In5AlAs2P2Sb2 (Pm)

In5AlAs2P2Sb2 was modelled from In5GaP4Sb2 (Pm; itself made from InP by substitution) by replacing Ga by Al, then replacing 50% of the P by As in an ordered pattern.

Method
The geometry is from r2SCAN (VASP, 450 eV cutoff) under symmetry constraints. Single-point runs followed with the hybrid HSE06 (VASP). Values from PBEsol (VASP) follow a separate relaxation.

Computing times, on virtual CPUs of a shared Intel Xeon server
Method | k-points | One run
r2SCAN (VASP) | 4×6×3 | 3.7 min on 4 CPUs
PBEsol (VASP) | 4×6×3 | 5.4 min on 1 CPU
r2SCAN+rVV10 (VASP) | 4×6×3 | 9.9 min on 2 CPUs
MN15 (VASP) | 2×3×2 | 2.8 min on 16 CPUs
HSE06 (VASP) | 2×3×2 | 2.5 min on 16 CPUs
One run is the wall time to compute the 12-atom cell from scratch, at fixed geometry with those k-points, plus any analysis of its bands, orbitals and charges, which differs between methods.

Spin-orbit coupling is left out of the properties listed below, though the crystal holds Sb. The formation energy's elemental references include orthorhombic P.

Properties
Band gap (eV): r2SCAN gives 0.00, HSE06 gives 0.35, PBEsol gives 0.00
Formation energy (eV/atom): r2SCAN gives −0.325, PBEsol gives −0.151
Volume per atom (Å³): r2SCAN gives 28.73, PBEsol gives 28.41

It has no band gap in r2SCAN. MN15 typically makes a semiconductor's gap 1.1 eV too wide. The hybrid MN15 in the program VASP disagrees on the band gap, giving 1.36 eV.

Stability
At 0 K, the machine-learned potential PET-OMAD-S finds no imaginary vibration in a supercell of 24 atoms.

Structure
The crystal is monoclinic (Pm). Its primitive cell in POSCAR format:
In5AlAs2P2Sb2
1.0
7.5051 0 -0.0001
0 4.3322 0
-0.0001 0 10.6036
As P Al In Sb
2 2 1 5 2
Direct
0.4999 0.5 0.245
0.1665 0.5 0.9137
0.0001 0 0.2402
0.6671 0 0.9243
0.1665 0.5 0.6823
0.9962 0 0.9978
0.5041 0.5 0.9961
0.3256 0 0.3232
0.8409 0.5 0.3184
0.6662 0 0.6836
0.8462 0.5 0.5845
0.3207 0 0.5908

Al has 1 As at 2.45 and 3 Sb at 2.62 to 2.64 Å.